Relaxed structures: TiW

In TiW, one Ti atom in 16 was replaced by Sc, Mn or Hf. All runs used one cell of 32 atoms, in which the atoms and the lattice relaxed.

Sc substituting for Ti in TiW (Cmmm), 1 in 16, relaxed in PBEsol:
{"group": "Immm", "cell": {"a": 8.882, "b": 9.023, "c": 12.58}, "sites": [["Sc", "2b", 0, 0.5, 0.5], ["Ti", "2a", 0, 0, 0], ["Ti", "2c", 0, 0, 0.5], ["Ti", "2d", 0, 0.5, 0], ["Ti", "4i", 0, 0, 0.2491], ["Ti", "4j", 0, 0.5, 0.2477], ["Ti", "8l", 0, 0.2469, 0.372], ["Ti", "8l", 0, 0.2505, 0.1246], ["W", "8k", 0.25, 0.25, 0.25], ["W", "8m", 0.246, 0, 0.1266], ["W", "8m", 0.2499, 0, 0.3753], ["W", "8n", 0.2496, 0.2497, 0]]}

Mn substituting for Ti in TiW (Cmmm), 1 in 16, relaxed in PBEsol:
{"group": "Immm", "cell": {"a": 8.824, "b": 8.945, "c": 12.551}, "sites": [["Mn", "2c", 0, 0, 0.5], ["Ti", "2a", 0, 0, 0], ["Ti", "2b", 0, 0.5, 0.5], ["Ti", "2d", 0, 0.5, 0], ["Ti", "4i", 0, 0, 0.2474], ["Ti", "4j", 0, 0.5, 0.2542], ["Ti", "8l", 0, 0.2388, 0.3807], ["Ti", "8l", 0, 0.2537, 0.1252], ["W", "8k", 0.25, 0.25, 0.25], ["W", "8m", 0.2459, 0, 0.3768], ["W", "8m", 0.2496, 0.5, 0.3747], ["W", "8n", 0.249, 0.2482, 0]]}

Hf substituting for Ti in TiW (Cmmm), 1 in 16, relaxed in PBEsol:
{"group": "Immm", "cell": {"a": 8.876, "b": 9.032, "c": 12.588}, "sites": [["Hf", "2d", 0, 0.5, 0], ["Ti", "2a", 0, 0, 0], ["Ti", "2b", 0, 0.5, 0.5], ["Ti", "2c", 0, 0, 0.5], ["Ti", "4i", 0, 0, 0.2514], ["Ti", "4j", 0, 0.5, 0.2511], ["Ti", "8l", 0, 0.246, 0.1276], ["Ti", "8l", 0, 0.2515, 0.3755], ["W", "8k", 0.25, 0.25, 0.25], ["W", "8m", 0.2463, 0, 0.3735], ["W", "8m", 0.2499, 0.5, 0.3753], ["W", "8n", 0.2491, 0.2508, 0.5]]}
